Relaxed structures: CoPSe

Films of CoPSe with (100) faces were cut to different thicknesses. Each has the bulk's composition, and bare surfaces. Indices refer to the conventional cell of the ordered crystal (P21/c). The in-plane lattice was held at the bulk's, and all atoms relaxed.

CoPSe (P21/c), relaxed in r2SCAN+rVV10:
{"group": "P2_1/c", "cell": {"a": 5.766, "b": 5.558, "c": 5.714, "beta": 104.93}, "sites": [["Co", "4e", 0.2354, 0.0141, 0.2466], ["P", "4e", 0.1358, 0.1255, 0.8604], ["Se", "4e", 0.3457, 0.6248, 0.1564]]}

The (100) surface of CoPSe (P21/c), 5.5 Å film, relaxed in r2SCAN:
12
Lattice="5.572 0 0 0 5.7291 0 0 0 16.8462" pbc="T T F"
Se 3.461 1.537 6.525
Se 4.897 4.402 6.525
Co 0.003 2.3 7.3
Co 2.783 5.164 7.3
P 0.738 0.211 7.551
P 2.048 3.076 7.551
P 4.834 2.694 9.295
P 3.524 5.558 9.295
Co 5.569 0.605 9.547
Co 2.789 3.47 9.547
Se 2.111 1.368 10.322
Se 0.675 4.232 10.322

The (100) surface of CoPSe (P21/c), 5.5 Å film, relaxed in PBEsol:
12
Lattice="5.5208 0 0 0 5.6698 0 0 0 16.8462" pbc="T T F"
Se 3.445 1.44 6.555
Se 4.836 4.275 6.555
Co 5.509 2.212 7.345
Co 2.772 5.047 7.345
P 0.761 0.162 7.539
P 2 2.997 7.539
P 4.76 2.713 9.308
P 3.521 5.548 9.308
Co 0.012 0.663 9.501
Co 2.748 3.498 9.501
Se 2.076 1.435 10.291
Se 0.685 4.27 10.291

The (100) surface of CoPSe (P21/c), 5.5 Å film, relaxed in r2SCAN+rVV10:
12
Lattice="5.5582 0 0 0 5.7137 0 0 0 16.8462" pbc="T T F"
Se 3.453 1.519 6.527
Se 4.884 4.375 6.527
Co 0.001 2.282 7.308
Co 2.778 5.139 7.308
P 0.739 0.2 7.549
P 2.04 3.057 7.549
P 4.819 2.697 9.297
P 3.518 5.554 9.297
Co 5.557 0.615 9.538
Co 2.78 3.472 9.538
Se 2.105 1.379 10.319
Se 0.674 4.235 10.319

The (100) surface of CoPSe (P21/c), 11.1 Å film, relaxed in r2SCAN:
24
Lattice="5.572 0 0 0 5.7291 0 0 0 22.3807" pbc="T T F"
Se 3.466 1.606 6.493
Se 4.892 4.47 6.493
Co 0.02 2.361 7.204
Co 2.766 5.226 7.204
P 0.699 0.27 7.591
P 2.087 3.135 7.591
P 4.844 2.398 9.194
P 3.514 5.262 9.194
Co 5.499 0.359 9.718
Co 2.859 3.223 9.718
Se 2.096 1.038 10.319
Se 0.69 3.903 10.319
Se 4.882 0.455 12.062
Se 3.476 3.319 12.062
Co 2.713 1.134 12.662
Co 0.073 3.999 12.662
P 0.728 1.96 13.186
P 2.058 4.824 13.186
P 3.485 1.223 14.789
P 4.873 4.087 14.789
Co 5.552 1.996 15.176
Co 2.806 4.861 15.176
Se 2.106 2.752 15.887
Se 0.68 5.616 15.887

The (100) surface of CoPSe (P21/c), 11.1 Å film, relaxed in PBEsol:
24
Lattice="5.5208 0 0 0 5.6698 0 0 0 22.3807" pbc="T T F"
Se 3.454 1.365 6.58
Se 4.827 4.2 6.58
Co 0.011 2.135 7.309
Co 2.75 4.97 7.309
P 0.726 0.079 7.613
P 2.035 2.914 7.613
P 4.763 2.345 9.239
P 3.519 5.179 9.239
Co 5.459 0.337 9.738
Co 2.822 3.172 9.738
Se 2.071 1.022 10.346
Se 0.689 3.857 10.346
Se 4.832 0.455 12.035
Se 3.449 3.29 12.035
Co 2.699 1.14 12.643
Co 0.062 3.975 12.643
P 0.758 1.968 13.141
P 2.002 4.803 13.141
P 3.486 1.398 14.768
P 4.795 4.233 14.768
Co 5.51 2.177 15.071
Co 2.771 5.012 15.071
Se 0.694 0.113 15.801
Se 2.067 2.948 15.801

The (100) surface of CoPSe (P21/c), 11.1 Å film, relaxed in r2SCAN+rVV10:
24
Lattice="5.5582 0 0 0 5.7137 0 0 0 22.3807" pbc="T T F"
Se 3.458 1.592 6.505
Se 4.879 4.449 6.505
Co 0.02 2.347 7.215
Co 2.76 5.204 7.215
P 0.7 0.262 7.601
P 2.079 3.119 7.601
P 4.83 2.389 9.202
P 3.508 5.246 9.202
Co 5.486 0.355 9.726
Co 2.852 3.212 9.726
Se 2.09 1.035 10.324
Se 0.689 3.892 10.324
Se 4.869 0.454 12.057
Se 3.469 3.311 12.057
Co 2.707 1.134 12.655
Co 0.072 3.99 12.655
P 0.729 1.957 13.179
P 2.05 4.814 13.179
P 3.479 1.227 14.779
P 4.858 4.084 14.779
Co 5.539 1.999 15.166
Co 2.799 4.856 15.166
Se 2.1 2.754 15.876
Se 0.679 5.611 15.876

The (100) surface of CoPSe (P21/c), 16.6 Å film, relaxed in r2SCAN:
36
Lattice="5.572 0 0 0 5.7291 0 0 0 27.9151" pbc="T T F"
Se 3.466 1.58 6.468
Se 4.892 4.445 6.468
Co 0.02 2.335 7.181
Co 2.766 5.2 7.181
P 0.7 0.244 7.563
P 2.086 3.109 7.563
P 4.846 2.377 9.168
P 3.512 5.242 9.168
Co 5.497 0.337 9.692
Co 2.861 3.202 9.692
Se 2.093 1.016 10.294
Se 0.693 3.88 10.294
Se 4.883 0.42 12.03
Se 3.475 3.285 12.03
Co 2.71 1.1 12.643
Co 0.076 3.965 12.643
P 0.701 1.903 13.198
P 2.085 4.767 13.198
P 3.487 1.043 14.718
P 4.871 3.907 14.718
Co 5.496 1.845 15.272
Co 2.862 4.71 15.272
Se 2.097 2.525 15.885
Se 0.689 5.39 15.885
Se 4.879 1.93 17.621
Se 3.479 4.794 17.621
Co 2.711 2.608 18.223
Co 0.075 5.473 18.223
P 2.06 0.568 18.747
P 0.726 3.433 18.747
P 3.486 2.701 20.353
P 4.872 5.566 20.353
Co 2.806 0.61 20.735
Co 5.552 3.474 20.735
Se 0.68 1.365 21.447
Se 2.106 4.23 21.447

The (100) surface of CoPSe (P21/c), 16.6 Å film, relaxed in PBEsol:
36
Lattice="5.5208 0 0 0 5.6698 0 0 0 27.9151" pbc="T T F"
Se 3.455 1.248 6.595
Se 4.827 4.083 6.595
Co 0.007 2.017 7.359
Co 2.754 4.852 7.359
P 2.028 2.802 7.603
P 0.733 5.636 7.603
P 4.762 2.334 9.262
P 3.52 5.169 9.262
Co 5.46 0.323 9.734
Co 2.822 3.157 9.734
Se 2.065 1.01 10.35
Se 0.696 3.845 10.35
Se 4.833 0.42 12.034
Se 3.448 3.255 12.034
Co 2.687 1.106 12.648
Co 0.073 3.941 12.648
P 0.714 1.907 13.215
P 2.046 4.742 13.215
P 3.474 1.008 14.7
P 4.807 3.843 14.7
Co 5.448 1.809 15.267
Co 2.833 4.644 15.267
Se 2.073 2.495 15.881
Se 0.687 5.33 15.881
Se 4.825 1.905 17.565
Se 3.456 4.74 17.565
Co 2.699 2.592 18.181
Co 0.061 5.427 18.181
P 2.001 0.581 18.653
P 0.759 3.416 18.653
P 4.788 0.113 20.313
P 3.493 2.948 20.313
Co 2.767 0.898 20.556
Co 5.514 3.733 20.556
Se 0.694 1.667 21.32
Se 2.066 4.502 21.32

The (100) surface of CoPSe (P21/c), 16.6 Å film, relaxed in r2SCAN+rVV10:
36
Lattice="5.5582 0 0 0 5.7137 0 0 0 27.9151" pbc="T T F"
Se 3.459 1.563 6.49
Se 4.878 4.42 6.49
Co 0.02 2.318 7.202
Co 2.76 5.175 7.202
P 0.701 0.233 7.583
P 2.078 3.09 7.583
P 4.831 2.366 9.186
P 3.506 5.223 9.186
Co 5.485 0.332 9.709
Co 2.853 3.189 9.709
Se 2.086 1.011 10.309
Se 0.693 3.868 10.309
Se 4.869 0.417 12.035
Se 3.468 3.274 12.035
Co 2.704 1.098 12.645
Co 0.075 3.955 12.645
P 0.702 1.898 13.199
P 2.077 4.755 13.199
P 3.481 1.039 14.716
P 4.856 3.896 14.716
Co 5.483 1.84 15.27
Co 2.854 4.696 15.27
Se 2.09 2.52 15.88
Se 0.689 5.377 15.88
Se 4.865 1.927 17.607
Se 3.472 4.784 17.607
Co 2.705 2.606 18.206
Co 0.074 5.462 18.206
P 2.052 0.571 18.729
P 0.727 3.428 18.729
P 3.48 2.704 20.332
P 4.858 5.561 20.332
Co 2.799 0.619 20.713
Co 5.539 3.476 20.713
Se 0.68 1.375 21.425
Se 2.099 4.232 21.425
